Relaxed structures: SrCa2Cr3Ni3P6

Hydrostatic pressure was applied to SrCa2Cr3Ni3P6. The atoms and the lattice relaxed at each pressure.

SrCa2Cr3Ni3P6 (F222), at 3 GPa, relaxed in r2SCAN (VASP):
{"group": "F222", "cell": {"a": 5.36, "b": 10.961, "c": 16.078}, "sites": [["Ca", "8g", 0, 0, 0.3324], ["Cr", "4d", 0.25, 0.25, 0.75], ["Cr", "8h", 0.25, 0.25, 0.0844], ["Ni", "4c", 0.25, 0.25, 0.25], ["Ni", "8h", 0.25, 0.25, 0.5843], ["P", "8f", 0, 0.1447, 0.5], ["P", "16k", 0.0005, 0.1418, 0.1678], ["Sr", "4a", 0, 0, 0]]}

SrCa2Cr3Ni3P6 (F222), at 3 GPa, relaxed in PBEsol (Quantum ESPRESSO):
{"group": "F222", "cell": {"a": 5.37, "b": 10.296, "c": 16.115}, "sites": [["Ca", "8g", 0, 0, 0.1667], ["Cr", "4c", 0.25, 0.25, 0.25], ["Cr", "8h", 0.25, 0.25, 0.5849], ["Ni", "4d", 0.25, 0.25, 0.75], ["Ni", "8h", 0.25, 0.25, 0.0847], ["P", "8f", 0, 0.1392, 0], ["P", "16k", 0.0005, 0.1346, 0.6679], ["Sr", "4b", 0, 0, 0.5]]}

SrCa2Cr3Ni3P6 (F222), at 6 GPa, relaxed in r2SCAN (VASP):
{"group": "F222", "cell": {"a": 5.359, "b": 10.522, "c": 16.079}, "sites": [["Ca", "8g", 0, 0, 0.167], ["Cr", "4c", 0.25, 0.25, 0.25], ["Cr", "8h", 0.25, 0.25, 0.5847], ["Ni", "4d", 0.25, 0.25, 0.75], ["Ni", "8h", 0.25, 0.25, 0.0846], ["P", "8f", 0, 0.1419, 0], ["P", "16k", 0.0006, 0.138, 0.6679], ["Sr", "4b", 0, 0, 0.5]]}

SrCa2Cr3Ni3P6 (F222), at 6 GPa, relaxed in PBEsol (Quantum ESPRESSO):
{"group": "F222", "cell": {"a": 5.362, "b": 9.949, "c": 16.09}, "sites": [["Ca", "8g", 0, 0, 0.1664], ["Cr", "4c", 0.25, 0.25, 0.25], ["Cr", "8h", 0.25, 0.25, 0.5851], ["Ni", "4d", 0.25, 0.25, 0.75], ["Ni", "8h", 0.25, 0.25, 0.0848], ["P", "8f", 0, 0.1359, 0], ["P", "16k", 0.0005, 0.1305, 0.6681], ["Sr", "4b", 0, 0, 0.5]]}

SrCa2Cr3Ni3P6 (F222), at 9 GPa, relaxed in r2SCAN (VASP):
{"group": "F222", "cell": {"a": 5.357, "b": 10.139, "c": 16.076}, "sites": [["Ca", "8g", 0, 0, 0.1665], ["Cr", "4c", 0.25, 0.25, 0.25], ["Cr", "8h", 0.25, 0.25, 0.585], ["Ni", "4d", 0.25, 0.25, 0.75], ["Ni", "8h", 0.25, 0.25, 0.0848], ["P", "8f", 0, 0.139, 0], ["P", "16k", 0.0006, 0.1339, 0.6681], ["Sr", "4b", 0, 0, 0.5]]}

SrCa2Cr3Ni3P6 (F222), at 9 GPa, relaxed in PBEsol (Quantum ESPRESSO):
{"group": "F222", "cell": {"a": 5.344, "b": 9.751, "c": 16.036}, "sites": [["Ca", "8g", 0, 0, 0.1663], ["Cr", "4c", 0.25, 0.25, 0.25], ["Cr", "8h", 0.25, 0.25, 0.5852], ["Ni", "4d", 0.25, 0.25, 0.75], ["Ni", "8h", 0.25, 0.25, 0.0849], ["P", "8f", 0, 0.1336, 0], ["P", "16k", 0.0005, 0.1281, 0.6682], ["Sr", "4b", 0, 0, 0.5]]}
